Relaxed structures: TaTiSi2

Films of TaTiSi2 with (11-20) faces were cut to different thicknesses. Each has the bulk's composition, and bare surfaces. Indices refer to the conventional cell of the ordered crystal (R-3m). On the cubic axes of the simpler crystal in which Ti and Ta aren't told apart, (11-20) is of the type {110}. The in-plane lattice was held at the bulk's, and all atoms relaxed.

The (11-20) surface of TaTiSi2 (R-3m), 3.6 Å film, relaxed in r2SCAN (VASP):
8
Lattice="6.2769 -0.0127 0 -2.0577 5.8939 0 0 0 14.7841" pbc="T T F"
Si 1.038 1.554 6.211
Si 3.181 4.327 6.211
Ti 3.138 -0.006 6.875
Ta -1.029 2.947 6.999
Ta 0 0 7.785
Ti 2.11 2.941 7.909
Si 4.21 1.38 8.573
Si 0.009 4.501 8.573

The (11-20) surface of TaTiSi2 (R-3m), 5.4 Å film, relaxed in r2SCAN (VASP):
12
Lattice="6.2769 -0.0127 0 -2.0577 5.8939 0 0 0 16.5681" pbc="T T F"
Si 1.011 1.478 6.291
Si 3.209 4.403 6.291
Ti 3.138 -0.006 6.522
Ta -1.029 2.947 6.861
Ta 0 0 8.284
Si 4.08 1.323 8.284
Ti 2.11 2.941 8.284
Si 0.14 4.558 8.284
Ta -1.029 2.947 9.707
Ti 3.138 -0.006 10.046
Si 1.011 1.478 10.277
Si 3.209 4.403 10.277

The (11-20) surface of TaTiSi2 (R-3m), 5.4 Å film, relaxed in PBEsol (VASP):
12
Lattice="6.2505 0.0009 0 -2.0364 5.833 0 0 0 16.5681" pbc="T T F"
Si 1.025 1.469 6.312
Si 3.189 4.364 6.312
Ti 3.125 0 6.505
Ta -1.018 2.916 6.883
Ta 0 0 8.284
Si 4.044 1.299 8.284
Ti 2.107 2.917 8.284
Si 0.17 4.535 8.284
Ta -1.018 2.916 9.685
Ti 3.125 0 10.063
Si 1.025 1.469 10.256
Si 3.189 4.364 10.256

The (11-20) surface of TaTiSi2 (R-3m), 7.1 Å film, relaxed in r2SCAN (VASP):
16
Lattice="6.2769 -0.0127 0 -2.0577 5.8939 0 0 0 18.3522" pbc="T T F"
Si 1.012 1.512 6.233
Si 3.208 4.369 6.233
Ti 3.138 -0.006 6.762
Ta -1.029 2.947 6.879
Ta 0 0 8.077
Ti 2.11 2.941 8.106
Si 4.16 1.444 8.464
Si 0.059 4.437 8.464
Si 1.088 1.49 9.888
Si 3.131 4.391 9.888
Ti 3.138 -0.006 10.246
Ta -1.029 2.947 10.276
Ta 0 0 11.473
Ti 2.11 2.941 11.59
Si 4.237 1.422 12.119
Si -0.017 4.459 12.119
